Relaxed structures: B6N3P2As

One point defect at a time was put into B6N3P2As: P-on-B antisite (site 5 of 6); N-on-P antisite (site 2 of 2); As vacancy. The perfect cell has 48 atoms. Its lattice was held, and the atoms relaxed.

B6N3P2As (P3m1), relaxed in r2SCAN:
{"group": "P3m1", "cell": {"a": 2.948, "c": 14.486}, "sites": [["As", "1a", 0, 0, 0.6202], ["B", "1a", 0, 0, 0.0069], ["B", "1a", 0, 0, 0.478], ["B", "1b", "1/3", "2/3", 0.3345], ["B", "1b", "1/3", "2/3", 0.8632], ["B", "1c", "2/3", "1/3", 0.1473], ["B", "1c", "2/3", "1/3", 0.6785], ["N", "1a", 0, 0, 0.1128], ["N", "1b", "1/3", "2/3", 0.4438], ["N", "1b", "1/3", "2/3", 0.9721], ["P", "1c", "2/3", "1/3", 0.2822], ["P", "1c", "2/3", "1/3", 0.8106]]}

B6N3P2As (P3m1), relaxed in PBEsol:
{"group": "P3m1", "cell": {"a": 2.928, "c": 14.503}, "sites": [["As", "1a", 0, 0, 0.381], ["B", "1a", 0, 0, 0.5235], ["B", "1a", 0, 0, 0.993], ["B", "1b", "1/3", "2/3", 0.1354], ["B", "1b", "1/3", "2/3", 0.6652], ["B", "1c", "2/3", "1/3", 0.3205], ["B", "1c", "2/3", "1/3", 0.8531], ["N", "1a", 0, 0, 0.887], ["N", "1b", "1/3", "2/3", 0.0273], ["N", "1b", "1/3", "2/3", 0.5564], ["P", "1c", "2/3", "1/3", 0.1892], ["P", "1c", "2/3", "1/3", 0.7184]]}

A neutral P-on-B antisite (site 5 of 6) in B6N3P2As (P3m1), 48-atom cell, relaxed in r2SCAN (doubtful: the result may have an error that comes from the set-up or the analysis):
{"group": "P3m1", "cell": {"a": 5.897, "c": 14.486}, "sites": [["As", "1b", "1/3", "2/3", 0.3792], ["As", "3d", 0.3364, 0.1682, 0.3777], ["B", "1a", 0, 0, 0.1375], ["B", "1b", "1/3", "2/3", 0.5201], ["B", "1b", "1/3", "2/3", 0.9964], ["B", "1c", "2/3", "1/3", 0.3179], ["B", "1c", "2/3", "1/3", 0.8545], ["B", "3d", 0, 0.5, 0.1375], ["B", "3d", 0.1668, 0.3336, 0.3212], ["B", "3d", 0.1673, 0.3347, 0.8568], ["B", "3d", 0.334, 0.167, 0.9948], ["B", "3d", 0.3506, 0.1753, 0.5177], ["B", "3d", 0.5021, 0.0042, 0.6631], ["N", "1a", 0, 0, 0.0289], ["N", "1a", 0, 0, 0.543], ["N", "1b", "1/3", "2/3", 0.8923], ["N", "3d", 0.334, 0.167, 0.8887], ["N", "3d", 0.5001, 0.0001, 0.0293], ["N", "3d", 0.5025, 0.0051, 0.5542], ["P", "1a", 0, 0, 0.6616], ["P", "1c", "2/3", "1/3", 0.1885], ["P", "1c", "2/3", "1/3", 0.7192], ["P", "3d", 0.1667, 0.3333, 0.1898], ["P", "3d", 0.1798, 0.3596, 0.723]]}

A neutral P-on-B antisite (site 5 of 6) in B6N3P2As (P3m1), 48-atom cell, relaxed in PBEsol (doubtful: the result may have an error that comes from the set-up or the analysis):
{"group": "P3m1", "cell": {"a": 5.856, "c": 14.503}, "sites": [["As", "1b", "1/3", "2/3", 0.3803], ["As", "3d", 0.3362, 0.1681, 0.3787], ["B", "1a", 0, 0, 0.1359], ["B", "1b", "1/3", "2/3", 0.5216], ["B", "1b", "1/3", "2/3", 0.9966], ["B", "1c", "2/3", "1/3", 0.3169], ["B", "1c", "2/3", "1/3", 0.8549], ["B", "3d", 0, 0.5, 0.136], ["B", "3d", 0.1669, 0.3337, 0.3198], ["B", "3d", 0.1677, 0.3353, 0.8577], ["B", "3d", 0.334, 0.167, 0.9948], ["B", "3d", 0.3468, 0.1734, 0.5189], ["B", "3d", 0.5022, 0.0044, 0.6622], ["N", "1a", 0, 0, 0.0283], ["N", "1a", 0, 0, 0.5421], ["N", "1b", "1/3", "2/3", 0.8926], ["N", "3d", 0.3341, 0.1671, 0.8888], ["N", "3d", 0.5001, 0.0002, 0.0288], ["N", "3d", 0.5015, 0.0029, 0.554], ["P", "1a", 0, 0, 0.6624], ["P", "1c", "2/3", "1/3", 0.1884], ["P", "1c", "2/3", "1/3", 0.7197], ["P", "3d", 0.1666, 0.3332, 0.1896], ["P", "3d", 0.1815, 0.363, 0.7242]]}

A neutral N-on-P antisite (site 2 of 2) in B6N3P2As (P3m1), 48-atom cell, relaxed in r2SCAN:
{"group": "P3m1", "cell": {"a": 5.897, "c": 14.486}, "sites": [["As", "1c", "2/3", "1/3", 0.3835], ["As", "3d", 0.1661, 0.3322, 0.381], ["B", "1a", 0, 0, 0.3211], ["B", "1a", 0, 0, 0.837], ["B", "1b", "1/3", "2/3", 0.1348], ["B", "1b", "1/3", "2/3", 0.6659], ["B", "1c", "2/3", "1/3", 0.5292], ["B", "1c", "2/3", "1/3", 0.9904], ["B", "3d", 0.0039, 0.502, 0.8509], ["B", "3d", 0.1635, 0.327, 0.525], ["B", "3d", 0.1637, 0.3275, 0.9895], ["B", "3d", 0.3014, 0.1507, 0.6734], ["B", "3d", 0.3328, 0.1664, 0.1352], ["B", "3d", 0.5004, 0.0009, 0.3225], ["N", "1a", 0, 0, 0.7176], ["N", "1b", "1/3", "2/3", 0.0248], ["N", "1b", "1/3", "2/3", 0.5575], ["N", "1c", "2/3", "1/3", 0.8853], ["N", "3d", 0.1657, 0.3314, 0.8822], ["N", "3d", 0.32, 0.16, 0.5623], ["N", "3d", 0.3308, 0.1654, 0.0256], ["P", "1a", 0, 0, 0.1885], ["P", "3d", 0.0027, 0.5013, 0.7186], ["P", "3d", 0.5001, 0.0003, 0.1885]]}

A neutral N-on-P antisite (site 2 of 2) in B6N3P2As (P3m1), 48-atom cell, relaxed in PBEsol:
{"group": "P3m1", "cell": {"a": 5.856, "c": 14.503}, "sites": [["As", "1a", 0, 0, 0.3852], ["As", "3d", 0.001, 0.5005, 0.3823], ["B", "1a", 0, 0, 0.5325], ["B", "1a", 0, 0, 0.9902], ["B", "1b", "1/3", "2/3", 0.3199], ["B", "1b", "1/3", "2/3", 0.8372], ["B", "1c", "2/3", "1/3", 0.1329], ["B", "1c", "2/3", "1/3", 0.6658], ["B", "3d", 0.0056, 0.5028, 0.989], ["B", "3d", 0.0063, 0.5031, 0.5266], ["B", "3d", 0.1669, 0.3337, 0.1335], ["B", "3d", 0.1834, 0.3668, 0.6739], ["B", "3d", 0.332, 0.166, 0.3212], ["B", "3d", 0.337, 0.1685, 0.8512], ["N", "1a", 0, 0, 0.8849], ["N", "1b", "1/3", "2/3", 0.7178], ["N", "1c", "2/3", "1/3", 0.0238], ["N", "1c", "2/3", "1/3", 0.5577], ["N", "3d", 0.0024, 0.5012, 0.8817], ["N", "3d", 0.1678, 0.3355, 0.0248], ["N", "3d", 0.1729, 0.3459, 0.563], ["P", "1b", "1/3", "2/3", 0.1882], ["P", "3d", 0.3331, 0.1665, 0.1883], ["P", "3d", 0.3356, 0.1678, 0.7191]]}

A neutral As vacancy in B6N3P2As (P3m1), 48-atom cell, relaxed in r2SCAN:
{"group": "P3m1", "cell": {"a": 5.897, "c": 14.486}, "sites": [["As", "3d", 0.5009, 0.0019, 0.3764], ["B", "1a", 0, 0, 0.5421], ["B", "1a", 0, 0, 0.9928], ["B", "1b", "1/3", "2/3", 0.3208], ["B", "1b", "1/3", "2/3", 0.8525], ["B", "1c", "2/3", "1/3", 0.1416], ["B", "1c", "2/3", "1/3", 0.6642], ["B", "3d", 0.0011, 0.5005, 0.9938], ["B", "3d", 0.1653, 0.3306, 0.6648], ["B", "3d", 0.1664, 0.3328, 0.1361], ["B", "3d", 0.275, 0.1375, 0.3236], ["B", "3d", 0.3353, 0.1677, 0.8529], ["B", "3d", 0.5057, 0.0115, 0.5176], ["N", "1a", 0, 0, 0.8867], ["N", "1c", "2/3", "1/3", 0.0304], ["N", "1c", "2/3", "1/3", 0.5539], ["N", "3d", 0.1594, 0.3188, 0.5542], ["N", "3d", 0.167, 0.3341, 0.0274], ["N", "3d", 0.5005, 0.0011, 0.8871], ["P", "1b", "1/3", "2/3", 0.1887], ["P", "1b", "1/3", "2/3", 0.7155], ["P", "3d", 0.3275, 0.1638, 0.1915], ["P", "3d", 0.3348, 0.1674, 0.7178]]}

A neutral As vacancy in B6N3P2As (P3m1), 48-atom cell, relaxed in PBEsol:
{"group": "P3m1", "cell": {"a": 5.856, "c": 14.503}, "sites": [["As", "3d", 0.5021, 0.0041, 0.3759], ["B", "1a", 0, 0, 0.5436], ["B", "1a", 0, 0, 0.9925], ["B", "1b", "1/3", "2/3", 0.3196], ["B", "1b", "1/3", "2/3", 0.8533], ["B", "1c", "2/3", "1/3", 0.1432], ["B", "1c", "2/3", "1/3", 0.6628], ["B", "3d", 0.0008, 0.5004, 0.994], ["B", "3d", 0.1656, 0.3311, 0.6641], ["B", "3d", 0.1659, 0.3319, 0.1342], ["B", "3d", 0.2368, 0.1184, 0.3245], ["B", "3d", 0.3356, 0.1678, 0.8531], ["B", "3d", 0.5036, 0.0072, 0.5182], ["N", "1a", 0, 0, 0.8863], ["N", "1c", "2/3", "1/3", 0.0315], ["N", "1c", "2/3", "1/3", 0.5535], ["N", "3d", 0.1614, 0.3228, 0.5539], ["N", "3d", 0.167, 0.334, 0.0267], ["N", "3d", 0.5009, 0.0017, 0.8872], ["P", "1b", "1/3", "2/3", 0.1885], ["P", "1b", "1/3", "2/3", 0.7166], ["P", "3d", 0.3247, 0.1623, 0.1929], ["P", "3d", 0.3351, 0.1675, 0.7179]]}
